Relaxed structures: Ti2WIn

In Ti2WIn, every Ti atom was replaced by V, Zr or Hf. Each began in the structure of Ti2WIn, and the atoms and the lattice relaxed within its symmetry.

Ti2WIn (P4/mmm), relaxed in PBEsol (our DFT code):
{"group": "P4/mmm", "cell": {"a": 3.265, "c": 6.373}, "sites": [["In", "1d", 0.5, 0.5, 0.5], ["Ti", "2g", 0, 0, 0.2219], ["W", "1c", 0.5, 0.5, 0]]}

Ti2WIn (P4/mmm), relaxed in optB88-vdW (VASP):
{"group": "P4/mmm", "cell": {"a": 3.291, "c": 6.453}, "sites": [["In", "1d", 0.5, 0.5, 0.5], ["Ti", "2g", 0, 0, 0.2207], ["W", "1c", 0.5, 0.5, 0]]}

Ti2WIn (P4/mmm), relaxed in vdW-DF3-opt2 (Quantum ESPRESSO):
{"group": "P4/mmm", "cell": {"a": 3.279, "c": 6.397}, "sites": [["In", "1d", 0.5, 0.5, 0.5], ["Ti", "2g", 0, 0, 0.2219], ["W", "1c", 0.5, 0.5, 0]]}

Ti2WIn (P4/mmm), relaxed in HISS (our DFT code):
{"group": "P4/mmm", "cell": {"a": 3.281, "c": 6.368}, "sites": [["In", "1d", 0.5, 0.5, 0.5], ["Ti", "2g", 0, 0, 0.2215], ["W", "1c", 0.5, 0.5, 0]]}

Ti2WIn (P4/mmm), relaxed in AM05 (SIESTA):
{"group": "P4/mmm", "cell": {"a": 3.266, "c": 6.431}, "sites": [["In", "1d", 0.5, 0.5, 0.5], ["Ti", "2g", 0, 0, 0.2206], ["W", "1c", 0.5, 0.5, 0]]}

V2WIn (P4/mmm), relaxed in r2SCAN (VASP):
{"group": "P4/mmm", "cell": {"a": 3.219, "c": 6.117}, "sites": [["In", "1d", 0.5, 0.5, 0.5], ["V", "2g", 0, 0, 0.2169], ["W", "1c", 0.5, 0.5, 0]]}

V2WIn (P4/mmm), relaxed in HSE06 (our DFT code):
{"group": "P4/mmm", "cell": {"a": 3.24, "c": 6.004}, "sites": [["In", "1d", 0.5, 0.5, 0.5], ["V", "2g", 0, 0, 0.2116], ["W", "1c", 0.5, 0.5, 0]]}

V2WIn (P4/mmm), relaxed in HISS (our DFT code):
{"group": "P4/mmm", "cell": {"a": 3.237, "c": 5.984}, "sites": [["In", "1d", 0.5, 0.5, 0.5], ["V", "2g", 0, 0, 0.2127], ["W", "1c", 0.5, 0.5, 0]]}

Zr2WIn (P4/mmm), relaxed in HISS (our DFT code):
{"group": "P4/mmm", "cell": {"a": 3.471, "c": 6.759}, "sites": [["In", "1d", 0.5, 0.5, 0.5], ["W", "1c", 0.5, 0.5, 0], ["Zr", "2g", 0, 0, 0.2266]]}

Hf2WIn (P4/mmm), relaxed in PBEsol (our DFT code):
{"group": "P4/mmm", "cell": {"a": 3.421, "c": 6.663}, "sites": [["Hf", "2g", 0, 0, 0.2263], ["In", "1d", 0.5, 0.5, 0.5], ["W", "1c", 0.5, 0.5, 0]]}

Hf2WIn (P4/mmm), relaxed in optB88-vdW (VASP):
{"group": "P4/mmm", "cell": {"a": 3.45, "c": 6.747}, "sites": [["Hf", "2g", 0, 0, 0.2248], ["In", "1d", 0.5, 0.5, 0.5], ["W", "1c", 0.5, 0.5, 0]]}

Hf2WIn (P4/mmm), relaxed in vdW-DF3-opt2 (Quantum ESPRESSO):
{"group": "P4/mmm", "cell": {"a": 3.432, "c": 6.68}, "sites": [["Hf", "2g", 0, 0, 0.2259], ["In", "1d", 0.5, 0.5, 0.5], ["W", "1c", 0.5, 0.5, 0]]}

Hf2WIn (P4/mmm), relaxed in HISS (our DFT code):
{"group": "P4/mmm", "cell": {"a": 3.453, "c": 6.691}, "sites": [["Hf", "2g", 0, 0, 0.2257], ["In", "1d", 0.5, 0.5, 0.5], ["W", "1c", 0.5, 0.5, 0]]}

Hf2WIn (P4/mmm), relaxed in AM05 (SIESTA):
{"group": "P4/mmm", "cell": {"a": 3.414, "c": 6.707}, "sites": [["Hf", "2g", 0, 0, 0.2255], ["In", "1d", 0.5, 0.5, 0.5], ["W", "1c", 0.5, 0.5, 0]]}

V2WIn (P4/mmm), held on the lattice of Ti2WIn, spin-polarized, relaxed in PBEsol (our DFT code):
{"group": "P4/mmm", "cell": {"a": 3.265, "c": 6.373}, "sites": [["In", "1d", 0.5, 0.5, 0.5], ["V", "2g", 0, 0, 0.2069], ["W", "1c", 0.5, 0.5, 0]]}

V2WIn (P4/mmm), held on the lattice of Ti2WIn, spin-polarized, relaxed in r2SCAN (VASP) (doubtful):
{"group": "P4/mmm", "cell": {"a": 3.297, "c": 6.422}, "sites": [["In", "1d", 0.5, 0.5, 0.5], ["V", "2g", 0, 0, 0.2054], ["W", "1c", 0.5, 0.5, 0]]}

V2WIn (P4/mmm), held on the lattice of Ti2WIn, spin-polarized, relaxed in HSE06 (our DFT code) (doubtful):
{"group": "P4/mmm", "cell": {"a": 3.286, "c": 6.407}, "sites": [["In", "1d", 0.5, 0.5, 0.5], ["V", "2g", 0, 0, 0.2199], ["W", "1c", 0.5, 0.5, 0]]}

V2WIn (P4/mmm), held on the lattice of Ti2WIn, spin-polarized, relaxed in HISS (our DFT code) (doubtful):
{"group": "P4/mmm", "cell": {"a": 3.281, "c": 6.368}, "sites": [["In", "1d", 0.5, 0.5, 0.5], ["V", "2g", 0, 0, 0.2271], ["W", "1c", 0.5, 0.5, 0]]}
